NbRhCoAl (P4mm)

NbRhCoAl was modelled from TiRhCoAl (P4mm; itself made from TiCo2Al by substitution) by replacing Ti by Nb.

Method
We optimised the atoms and lattice with plane-wave PBEsol, keeping the symmetry. For comparison we relaxed it with the machine-learned potential MACE-MPA-0.

Computing times, on virtual CPUs of a shared Intel Xeon (Granite Rapids) server
Method | k-points | One run
PBEsol | 12×12×6 | 43 s on 1 CPU
r2SCAN | 12×12×6 | 30 s on 1 CPU
MACE-MPA-0 | n/a | under 1 s on 1 CPU
One run is the wall time to compute the 4-atom cell from scratch, at fixed geometry with those k-points, plus any analysis of its bands, orbitals and charges, which differs between methods.

The cell's proportions changed by 24% as it relaxed. The properties listed below are for a state with no moment on Co. The plasma energy is the unscreened one, from the bands' slopes on the Fermi surface, which was sampled on a fine grid of its own, and not on the k-mesh. It is not the plasmon's energy, which is shifted by transitions between bands. Among metals that have been measured, Drude fits to optical data mostly come within 10% of such values for simple and noble metals. They are up to about 40% lower for transition metals and their compounds, and lower still for strongly correlated ones. The mean over directions is a root mean square. The product ρλ of resistivity and mean free path follows from the Fermi surface alone, which was sampled on a fine grid of its own, and not on the k-mesh. It assumes one mean free path λ for all electrons, and gives neither ρ nor λ by itself. The smaller it is, the less resistivity a thin film's or wire's surfaces add. As a guide to real films it is rough: among metals that have been measured, fits to resistivity against thickness match it for some, and are larger for most, at times tenfold. The mean over directions is a harmonic one.

Properties
Formation energy (eV/atom): PBEsol gives −0.570, MACE-MPA-0 gives −0.576
Volume per atom (Å³): PBEsol gives 13.36, MACE-MPA-0 gives 14.00
Drude plasma energy (mean over directions), in eV: PBEsol gives 5.35
Resistivity times mean free path, ρλ (mean over directions), in 10⁻¹⁶ Ω m²: PBEsol gives 8.7

It has no band gap in PBEsol, and the states at the Fermi level are mainly Nb d and Co d.

Stability
At 0 K, MACE-MPA-0 finds no imaginary vibration in a supercell of 16 atoms.

Structure
data_NbRhCoAl
_symmetry_space_group_name_H-M 'P4mm'
_symmetry_Int_Tables_number 99
_cell_length_a 2.825
_cell_length_b 2.825
_cell_length_c 6.697
_cell_angle_alpha 90
_cell_angle_beta 90
_cell_angle_gamma 90
loop_
_atom_site_label
_atom_site_fract_x
_atom_site_fract_y
_atom_site_fract_z
Al1 0 0 0.0119
Nb1 0 0 0.4866
Co1 0.5 0.5 0.2266
Rh1 0.5 0.5 0.7749